Relaxed structures: MgGa

In MgGa, one Ga atom in 18 was replaced by Si, Ge or In. All runs used one cell of 36 atoms, in which the atoms and the lattice relaxed.

MgGa (P-6m2), relaxed in r2SCAN:
{"group": "P-6m2", "cell": {"a": 3.179, "c": 4.425}, "sites": [["Ga", "1f", "2/3", "1/3", 0.5], ["Mg", "1a", 0, 0, 0]]}

MgGa (P-6m2), relaxed in PBEsol:
{"group": "P-6m2", "cell": {"a": 3.155, "c": 4.46}, "sites": [["Ga", "1f", "2/3", "1/3", 0.5], ["Mg", "1a", 0, 0, 0]]}

MgGa (P-6m2), relaxed in r2SCAN+rVV10:
{"group": "P-6m2", "cell": {"a": 3.165, "c": 4.416}, "sites": [["Ga", "1f", "2/3", "1/3", 0.5], ["Mg", "1a", 0, 0, 0]]}

MgGa (P-6m2), relaxed in HSE06:
{"group": "P-6m2", "cell": {"a": 3.198, "c": 4.47}, "sites": [["Ga", "1f", "2/3", "1/3", 0.5], ["Mg", "1a", 0, 0, 0]]}

Si substituting for Ga in MgGa (P-6m2), 1 in 18, relaxed in r2SCAN:
{"group": "P-6m2", "cell": {"a": 9.537, "c": 8.82}, "sites": [["Ga", "1a", 0, 0, 0], ["Ga", "1b", 0, 0, 0.5], ["Ga", "1c", "1/3", "2/3", 0], ["Ga", "1d", "1/3", "2/3", 0.5], ["Ga", "1f", "2/3", "1/3", 0.5], ["Ga", "6l", 0.3475, 0.0035, 0], ["Ga", "6m", 0.0004, 0.3188, 0.5], ["Mg", "6n", 0.1105, 0.5552, 0.2581], ["Mg", "6n", 0.1117, 0.2234, 0.2407], ["Mg", "6n", 0.4461, 0.223, 0.2494], ["Si", "1e", "2/3", "1/3", 0]]}

Si substituting for Ga in MgGa (P-6m2), 1 in 18, relaxed in PBEsol:
{"group": "P-6m2", "cell": {"a": 9.477, "c": 8.865}, "sites": [["Ga", "1a", 0, 0, 0], ["Ga", "1b", 0, 0, 0.5], ["Ga", "1c", "1/3", "2/3", 0], ["Ga", "1d", "1/3", "2/3", 0.5], ["Ga", "1f", "2/3", "1/3", 0.5], ["Ga", "6l", 0.3444, 0.0053, 0], ["Ga", "6m", 0.0011, 0.3258, 0.5], ["Mg", "6n", 0.111, 0.5555, 0.2541], ["Mg", "6n", 0.1115, 0.223, 0.2436], ["Mg", "6n", 0.4463, 0.2232, 0.2498], ["Si", "1e", "2/3", "1/3", 0]]}

Si substituting for Ga in MgGa (P-6m2), 1 in 18, relaxed in r2SCAN+rVV10:
{"group": "P-6m2", "cell": {"a": 9.498, "c": 8.804}, "sites": [["Ga", "1a", 0, 0, 0], ["Ga", "1b", 0, 0, 0.5], ["Ga", "1c", "1/3", "2/3", 0], ["Ga", "1d", "1/3", "2/3", 0.5], ["Ga", "1f", "2/3", "1/3", 0.5], ["Ga", "6l", 0.3467, 0.0027, 0], ["Ga", "6m", 0, 0.3191, 0.5], ["Mg", "6n", 0.1105, 0.5552, 0.258], ["Mg", "6n", 0.1116, 0.2233, 0.2411], ["Mg", "6n", 0.446, 0.223, 0.249], ["Si", "1e", "2/3", "1/3", 0]]}

Si substituting for Ga in MgGa (P-6m2), 1 in 18, relaxed in HSE06:
{"group": "P-6m2", "cell": {"a": 9.582, "c": 8.909}, "sites": [["Ga", "1a", 0, 0, 0], ["Ga", "1b", 0, 0, 0.5], ["Ga", "1c", "1/3", "2/3", 0], ["Ga", "1d", "1/3", "2/3", 0.5], ["Ga", "1f", "2/3", "1/3", 0.5], ["Ga", "6l", 0.3444, 0.0032, 0], ["Ga", "6m", 0.323, 0.0002, 0.5], ["Mg", "6n", 0.1108, 0.5554, 0.2557], ["Mg", "6n", 0.1115, 0.223, 0.2433], ["Mg", "6n", 0.4468, 0.2234, 0.2482], ["Si", "1e", "2/3", "1/3", 0]]}

Ge substituting for Ga in MgGa (P-6m2), 1 in 18, relaxed in r2SCAN:
{"group": "P-6m2", "cell": {"a": 9.546, "c": 8.831}, "sites": [["Ga", "1a", 0, 0, 0], ["Ga", "1b", 0, 0, 0.5], ["Ga", "1c", "1/3", "2/3", 0], ["Ga", "1d", "1/3", "2/3", 0.5], ["Ga", "1f", "2/3", "1/3", 0.5], ["Ga", "6l", 0.0026, 0.3432, 0], ["Ga", "6m", 0.0001, 0.3223, 0.5], ["Ge", "1e", "2/3", "1/3", 0], ["Mg", "6n", 0.1109, 0.5554, 0.2568], ["Mg", "6n", 0.1112, 0.2224, 0.2441], ["Mg", "6n", 0.4441, 0.2221, 0.2487]]}

Ge substituting for Ga in MgGa (P-6m2), 1 in 18, relaxed in PBEsol:
{"group": "P-6m2", "cell": {"a": 9.491, "c": 8.876}, "sites": [["Ga", "1a", 0, 0, 0], ["Ga", "1b", 0, 0, 0.5], ["Ga", "1c", "1/3", "2/3", 0], ["Ga", "1d", "1/3", "2/3", 0.5], ["Ga", "1f", "2/3", "1/3", 0.5], ["Ga", "6l", 0.3374, 0.0005, 0], ["Ga", "6m", 0.002, 0.3298, 0.5], ["Ge", "1e", "2/3", "1/3", 0], ["Mg", "6n", 0.1111, 0.2222, 0.2469], ["Mg", "6n", 0.1112, 0.5556, 0.2523], ["Mg", "6n", 0.4442, 0.2221, 0.2502]]}

Ge substituting for Ga in MgGa (P-6m2), 1 in 18, relaxed in r2SCAN+rVV10:
{"group": "P-6m2", "cell": {"a": 9.512, "c": 8.81}, "sites": [["Ga", "1a", 0, 0, 0], ["Ga", "1b", 0, 0, 0.5], ["Ga", "1c", "1/3", "2/3", 0], ["Ga", "1d", "1/3", "2/3", 0.5], ["Ga", "1f", "2/3", "1/3", 0.5], ["Ga", "6l", 0.0041, 0.3448, 0], ["Ga", "6m", 0.3218, 0.001, 0.5], ["Ge", "1e", "2/3", "1/3", 0], ["Mg", "6n", 0.1106, 0.5553, 0.2577], ["Mg", "6n", 0.1112, 0.2224, 0.2439], ["Mg", "6n", 0.4441, 0.2221, 0.2477]]}

Ge substituting for Ga in MgGa (P-6m2), 1 in 18, relaxed in HSE06:
{"group": "P-6m2", "cell": {"a": 9.601, "c": 8.917}, "sites": [["Ga", "1a", 0, 0, 0], ["Ga", "1b", 0, 0, 0.5], ["Ga", "1c", "1/3", "2/3", 0], ["Ga", "1d", "1/3", "2/3", 0.5], ["Ga", "1f", "2/3", "1/3", 0.5], ["Ga", "6l", 0.0001, 0.3391, 0], ["Ga", "6m", 0.0014, 0.3268, 0.5], ["Ge", "1e", "2/3", "1/3", 0], ["Mg", "6n", 0.1111, 0.5555, 0.2539], ["Mg", "6n", 0.1111, 0.2223, 0.2458], ["Mg", "6n", 0.4446, 0.2223, 0.2495]]}

In substituting for Ga in MgGa (P-6m2), 1 in 18, relaxed in r2SCAN:
{"group": "P-6m2", "cell": {"a": 9.603, "c": 8.851}, "sites": [["Ga", "1a", 0, 0, 0], ["Ga", "1b", 0, 0, 0.5], ["Ga", "1c", "1/3", "2/3", 0], ["Ga", "1d", "1/3", "2/3", 0.5], ["Ga", "1f", "2/3", "1/3", 0.5], ["Ga", "6l", 0.3181, 0.0073, 0], ["Ga", "6m", 0.0218, 0.3584, 0.5], ["In", "1e", "2/3", "1/3", 0], ["Mg", "6n", 0.1083, 0.5542, 0.2344], ["Mg", "6n", 0.1111, 0.2222, 0.2563], ["Mg", "6n", 0.437, 0.2185, 0.2662]]}

In substituting for Ga in MgGa (P-6m2), 1 in 18, relaxed in PBEsol:
{"group": "P-6m2", "cell": {"a": 9.546, "c": 8.889}, "sites": [["Ga", "1a", 0, 0, 0], ["Ga", "1b", 0, 0, 0.5], ["Ga", "1c", "1/3", "2/3", 0], ["Ga", "1d", "1/3", "2/3", 0.5], ["Ga", "1f", "2/3", "1/3", 0.5], ["Ga", "6l", 0.3221, 0.0048, 0], ["Ga", "6m", 0.0166, 0.3516, 0.5], ["In", "1e", "2/3", "1/3", 0], ["Mg", "6n", 0.1098, 0.5549, 0.2392], ["Mg", "6n", 0.1109, 0.2219, 0.2545], ["Mg", "6n", 0.4382, 0.2191, 0.2634]]}

In substituting for Ga in MgGa (P-6m2), 1 in 18, relaxed in r2SCAN+rVV10:
{"group": "P-6m2", "cell": {"a": 9.561, "c": 8.837}, "sites": [["Ga", "1a", 0, 0, 0], ["Ga", "1b", 0, 0, 0.5], ["Ga", "1c", "1/3", "2/3", 0], ["Ga", "1d", "1/3", "2/3", 0.5], ["Ga", "1f", "2/3", "1/3", 0.5], ["Ga", "6l", 0.3189, 0.0071, 0], ["Ga", "6m", 0.0213, 0.3575, 0.5], ["In", "1e", "2/3", "1/3", 0], ["Mg", "6n", 0.1086, 0.5543, 0.235], ["Mg", "6n", 0.1111, 0.2221, 0.2559], ["Mg", "6n", 0.4373, 0.2186, 0.2659]]}

In substituting for Ga in MgGa (P-6m2), 1 in 18, relaxed in HSE06:
{"group": "P-6m2", "cell": {"a": 9.645, "c": 8.959}, "sites": [["Ga", "1a", 0, 0, 0], ["Ga", "1b", 0, 0, 0.5], ["Ga", "1c", "1/3", "2/3", 0], ["Ga", "1d", "1/3", "2/3", 0.5], ["Ga", "1f", "2/3", "1/3", 0.5], ["Ga", "6l", 0.3228, 0.0051, 0], ["Ga", "6m", 0.0166, 0.3514, 0.5], ["In", "1e", "2/3", "1/3", 0], ["Mg", "6n", 0.1099, 0.5549, 0.2396], ["Mg", "6n", 0.1109, 0.2219, 0.2543], ["Mg", "6n", 0.4383, 0.2191, 0.2632]]}
